Relaxed structures: Sc4Ru3Pd

One point defect at a time was put into Sc4Ru3Pd: Ru vacancy (site 1 of 3); Ru vacancy (site 3 of 3). The perfect cell has 32 atoms. Its lattice was held, and the atoms relaxed.

Sc4Ru3Pd (P4/mmm), relaxed in r2SCAN+SOC:
{"group": "P4/mmm", "cell": {"a": 4.535, "c": 6.443}, "sites": [["Pd", "1d", 0.5, 0.5, 0.5], ["Ru", "1a", 0, 0, 0], ["Ru", "1b", 0, 0, 0.5], ["Ru", "1c", 0.5, 0.5, 0], ["Sc", "4i", 0, 0.5, 0.2434]]}

A neutral Ru vacancy (site 1 of 3) in Sc4Ru3Pd (P4/mmm), 32-atom cell, relaxed in r2SCAN:
{"group": "I4/mmm", "cell": {"a": 9.071, "c": 12.884}, "sites": [["Pd", "8f", 0.25, 0.25, 0.25], ["Ru", "2b", 0, 0, 0.5], ["Ru", "4c", 0, 0.5, 0], ["Ru", "4d", 0, 0.5, 0.25], ["Ru", "4e", 0, 0, 0.2509], ["Ru", "8h", 0.2492, 0.2492, 0.5], ["Sc", "16n", 0, 0.2493, 0.1211], ["Sc", "16n", 0, 0.2508, 0.3779]]}

A neutral Ru vacancy (site 1 of 3) in Sc4Ru3Pd (P4/mmm), 32-atom cell, relaxed in PBEsol:
{"group": "I4/mmm", "cell": {"a": 8.993, "c": 12.772}, "sites": [["Pd", "8f", 0.25, 0.25, 0.25], ["Ru", "2b", 0, 0, 0.5], ["Ru", "4c", 0, 0.5, 0], ["Ru", "4d", 0, 0.5, 0.25], ["Ru", "4e", 0, 0, 0.2511], ["Ru", "8h", 0.2491, 0.2491, 0.5], ["Sc", "16n", 0, 0.2489, 0.1211], ["Sc", "16n", 0, 0.2508, 0.3778]]}

A neutral Ru vacancy (site 1 of 3) in Sc4Ru3Pd (P4/mmm), 32-atom cell, relaxed in r2SCAN+SOC:
{"group": "I4/mmm", "cell": {"a": 9.071, "c": 12.887}, "sites": [["Pd", "8f", 0.25, 0.25, 0.25], ["Ru", "2b", 0, 0, 0.5], ["Ru", "4c", 0, 0.5, 0], ["Ru", "4d", 0, 0.5, 0.25], ["Ru", "4e", 0, 0, 0.2509], ["Ru", "8h", 0.2492, 0.2492, 0.5], ["Sc", "16n", 0, 0.2493, 0.1211], ["Sc", "16n", 0, 0.2508, 0.3779]]}

A neutral Ru vacancy (site 3 of 3) in Sc4Ru3Pd (P4/mmm), 32-atom cell, relaxed in r2SCAN:
{"group": "I4/mmm", "cell": {"a": 9.071, "c": 12.884}, "sites": [["Pd", "4d", 0, 0.5, 0.25], ["Pd", "4e", 0, 0, 0.2518], ["Ru", "2b", 0, 0, 0.5], ["Ru", "4c", 0, 0.5, 0], ["Ru", "8f", 0.25, 0.25, 0.25], ["Ru", "8h", 0.2498, 0.2498, 0], ["Sc", "16n", 0, 0.2504, 0.3782], ["Sc", "16n", 0, 0.251, 0.1214]]}

A neutral Ru vacancy (site 3 of 3) in Sc4Ru3Pd (P4/mmm), 32-atom cell, relaxed in PBEsol:
{"group": "I4/mmm", "cell": {"a": 8.993, "c": 12.772}, "sites": [["Pd", "4d", 0, 0.5, 0.25], ["Pd", "4e", 0, 0, 0.2478], ["Ru", "2a", 0, 0, 0], ["Ru", "4c", 0, 0.5, 0], ["Ru", "8f", 0.25, 0.25, 0.25], ["Ru", "8h", 0.2499, 0.2499, 0], ["Sc", "16n", 0, 0.2504, 0.3787], ["Sc", "16n", 0, 0.2505, 0.122]]}

A neutral Ru vacancy (site 3 of 3) in Sc4Ru3Pd (P4/mmm), 32-atom cell, relaxed in r2SCAN+SOC:
{"group": "I4/mmm", "cell": {"a": 9.071, "c": 12.887}, "sites": [["Pd", "4d", 0, 0.5, 0.25], ["Pd", "4e", 0, 0, 0.2481], ["Ru", "2a", 0, 0, 0], ["Ru", "4c", 0, 0.5, 0], ["Ru", "8f", 0.25, 0.25, 0.25], ["Ru", "8h", 0.2498, 0.2498, 0.5], ["Sc", "16n", 0, 0.2504, 0.1218], ["Sc", "16n", 0, 0.251, 0.3786]]}
